Relaxed structures: ZrHg3

In ZrHg3, every Hg atom was replaced by Zn, Cd or In. Each began in the structure of ZrHg3, and the atoms and the lattice relaxed within its symmetry.

ZrHg3 (Pm-3m), relaxed in WC (GPAW):
{"group": "Pm-3m", "cell": {"a": 4.38}, "sites": [["Hg", "3c", 0, 0.5, 0.5], ["Zr", "1a", 0, 0, 0]]}

ZrHg3 (Pm-3m), relaxed in r2SCAN+rVV10 (VASP):
{"group": "Pm-3m", "cell": {"a": 4.398}, "sites": [["Hg", "3c", 0, 0.5, 0.5], ["Zr", "1a", 0, 0, 0]]}

ZrZn3 (Pm-3m), relaxed in PBEsol (VASP):
{"group": "Pm-3m", "cell": {"a": 4.007}, "sites": [["Zn", "3c", 0, 0.5, 0.5], ["Zr", "1a", 0, 0, 0]]}

ZrZn3 (Pm-3m), relaxed in WC (GPAW):
{"group": "Pm-3m", "cell": {"a": 4.007}, "sites": [["Zn", "3c", 0, 0.5, 0.5], ["Zr", "1a", 0, 0, 0]]}

ZrZn3 (Pm-3m), relaxed in r2SCAN+rVV10 (VASP):
{"group": "Pm-3m", "cell": {"a": 4.022}, "sites": [["Zn", "3c", 0, 0.5, 0.5], ["Zr", "1a", 0, 0, 0]]}

ZrZn3 (Pm-3m), relaxed in PBE (CP2K):
{"group": "Pm-3m", "cell": {"a": 4.074}, "sites": [["Zn", "3c", 0, 0.5, 0.5], ["Zr", "1a", 0, 0, 0]]}

ZrCd3 (Pm-3m), relaxed in PBEsol (VASP):
{"group": "Pm-3m", "cell": {"a": 4.344}, "sites": [["Cd", "3c", 0, 0.5, 0.5], ["Zr", "1a", 0, 0, 0]]}

ZrCd3 (Pm-3m), relaxed in r2SCAN+rVV10 (VASP):
{"group": "Pm-3m", "cell": {"a": 4.369}, "sites": [["Cd", "3c", 0, 0.5, 0.5], ["Zr", "1a", 0, 0, 0]]}

ZrIn3 (Pm-3m), relaxed in PBEsol (VASP):
{"group": "Pm-3m", "cell": {"a": 4.436}, "sites": [["In", "3c", 0, 0.5, 0.5], ["Zr", "1a", 0, 0, 0]]}

ZrIn3 (Pm-3m), relaxed in r2SCAN+rVV10 (VASP):
{"group": "Pm-3m", "cell": {"a": 4.458}, "sites": [["In", "3c", 0, 0.5, 0.5], ["Zr", "1a", 0, 0, 0]]}

ZrZn3 (Pm-3m), held on the lattice of ZrHg3, relaxed in PBEsol (VASP):
{"group": "Pm-3m", "cell": {"a": 4.37}, "sites": [["Zn", "3c", 0, 0.5, 0.5], ["Zr", "1a", 0, 0, 0]]}

ZrZn3 (Pm-3m), held on the lattice of ZrHg3, relaxed in r2SCAN+rVV10 (VASP):
{"group": "Pm-3m", "cell": {"a": 4.398}, "sites": [["Zn", "3c", 0, 0.5, 0.5], ["Zr", "1a", 0, 0, 0]]}
